BaRhGeSi2 (I4mm)

BaRhGeSi2 was derived from SrRhGeSi2 (I4mm) by replacing Sr by Ba.

How was it computed?
The geometry is from r2SCAN (our DFT code, 500 eV cutoff) under symmetry constraints. Values from the hybrid HSE06 (our DFT code) follow a separate relaxation.

Computing times, on virtual CPUs of a shared AMD EPYC server
Method | k-points | One run
r2SCAN (our DFT code) | 8×8×8 | 48 s on 1 CPU
r2SCAN+SOC (our DFT code) | 8×8×8 | 74 s on 1 CPU
SCAN+rVV10 (VASP) | 8×8×8 | not given
HSE06 (our DFT code) | 7×7×7 | 37 s on 4 CPUs
HSEsol (our DFT code) | 7×7×7 | 62 s on 2 CPUs
PBEsol+DMFT (w2dynamics) | 10×10×10 | not given
One run is the wall time to compute the 5-atom cell from scratch, at fixed geometry with those k-points, plus any analysis of its bands, orbitals and charges, which differs between methods. DMFT's k-points and times are for primitive cells, which can have fewer atoms, and one run covers its bands and all the iterations of its loop.

The plasma energy is the unscreened one, from the bands' slopes on the Fermi surface, which was sampled on a fine grid of its own, and not on the k-mesh. It is not the plasmon's energy, which is shifted by transitions between bands. Among metals that have been measured, Drude fits to optical data mostly come within 10% of such values for simple and noble metals. They are up to about 40% lower for transition metals and their compounds, and lower still for strongly correlated ones. The mean over directions is a root mean square. The resistivity is only the part that phonons cause in a perfect, ordered crystal, by the Boltzmann equation with harmonic phonons and no thermal expansion. In tests, half of 74 compounds measured 1.1 to 2 times r2SCAN's value, or 1.2 to 2.1 times PBEsol's, in part from their defects. A quarter measured more, carbides often several times as much, and a few about a third less than was computed. The mean over directions is the inverse of the mean conductivity, and is near a polycrystal's value. HSE06 tends to make a metal's bands too wide and its moments too large, so a GGA is often nearer to measurement.

Where are the atoms?
The crystal is tetragonal (I4mm). Its primitive cell in JSON:
{"lattice_angstrom": [[-4.3745, 0.0, 0.0], [0.0, 4.3745, 0.0], [2.1873, -2.1873, -5.2277]], "species": ["Si", "Si", "Ge", "Ba", "Rh"], "fractional": [[0.7541, 0.2541, 0.5082], [0.2541, 0.7541, 0.5082], [0.4019, 0.4019, 0.8039], [0.0007, 0.0007, 0.0014], [0.6577, 0.6577, 0.3155]]}

What is known of its stability?
At 0 K, r2SCAN finds no imaginary vibration in a supercell of 135 atoms.

What does the calculation predict?
Method | Formation energy (eV/atom) | Volume per atom (Å³) | Resistivity from phonons at 300 K (mean over directions), in μΩ cm | Drude plasma energy (mean over directions), in eV
r2SCAN | −0.571 | 20.01 | 37.6 | 3.96
HSE06 | −0.612 | 19.70 | n/a | n/a

It has no band gap in r2SCAN. It has none in HSE06 or HSEsol either. Dynamical mean-field theory (PBEsol+DMFT in w2dynamics; U = 4.5 eV and J = 0.67 eV on Rh d) describes the paramagnet at 600 K. Such results depend on U and J. The paramagnet is a Fermi liquid. It has a mass enhancement of 1.0 and no large unscreened d moment.